Orthorhombic Sc3Co2PdAg3Zn3 from first principles

Sc3Co2PdAg3Zn3 was modelled from ScPdAgZn (F-43m) by replacing 66.7% of the Pd by Co in an ordered pattern.

How was it computed?
The geometry is from r2SCAN (500 eV cutoff) under symmetry constraints. Values from the hybrid HSE06, PBEsol and the machine-learned potential PET-OMat-S follow a separate relaxation.

Computing times, on virtual CPUs of a shared Intel Xeon server
Method | k-points | One run
r2SCAN | 7×7×7 | 2.5 min on 6 CPUs
PBEsol | 7×7×7 | 3.1 min on 4 CPUs
HSE06 | 7×7×7 | 6.8 min on 16 CPUs
PET-OMat-S | n/a | under 1 s on 1 CPU
PBEsol+DMFT (w2dynamics) | 8×8×8 | not given
One run is the wall time to compute the 12-atom cell from scratch, at fixed geometry with those k-points, plus any analysis of its bands, orbitals and charges, which differs between methods. DMFT's k-points and times are for primitive cells, which can have fewer atoms, and one run covers its bands and all the iterations of its loop.

r2SCAN tends to overstate a metal's moments. HSE06 tends to make a metal's bands too wide and its moments too large, so a GGA is often nearer to measurement. The density of states is a broadened average over interpolated bands, and can be 20% or more from the value at the Fermi level itself. The spins were started parallel, and another order may lie lower.

What does the calculation predict?
Property | Method and value
Formation energy (eV/atom) | r2SCAN gives −0.265, PBEsol gives −0.260, PET-OMat-S gives −0.255
Spin moment per atom (μB) | r2SCAN gives 0.20, HSE06 gives 0.25, PBEsol gives 0.05
Volume per atom (Å³) | r2SCAN gives 16.01, PBEsol gives 15.31, PET-OMat-S gives 16.24
Bulk modulus (GPa) | PET-OMat-S gives 90
Density of states within 0.4 eV of E_F (states/eV per atom) | r2SCAN gives 0.49, HSE06 gives 0.40, PBEsol gives 0.64

It has no band gap in r2SCAN. It has none in HSE06 either. Dynamical mean-field theory (PBEsol+DMFT in w2dynamics; U = 7.3 eV and J = 0.88 eV on Co d) describes the paramagnet at 600 K. Such results depend on U and J. The paramagnet is a metal whose quasiparticles are damped, so its mass enhancement is rough. It has a mass enhancement of 1.7 and unscreened d moments of up to 0.7 μB.

What is known of its stability?
At 0 K, r2SCAN finds no imaginary vibration at the zone centre.

Where are the atoms?
Orthorhombic, Imm2 (No. 44), with a = 4.478 Å, b = 13.432 Å, c = 6.388 Å
Sc 2a (0, 0, 0.996), 4d (0, 0.3325, 0.002)
Zn 2a (0, 0, 0.513), 4d (0, 0.3293, 0.494)
Pd 2b (1/2, 0, 0.251)
Co 4d (0, 0.1659, 0.750)
Ag 2b (0, 1/2, 0.251), 4d (0, 0.1654, 0.248)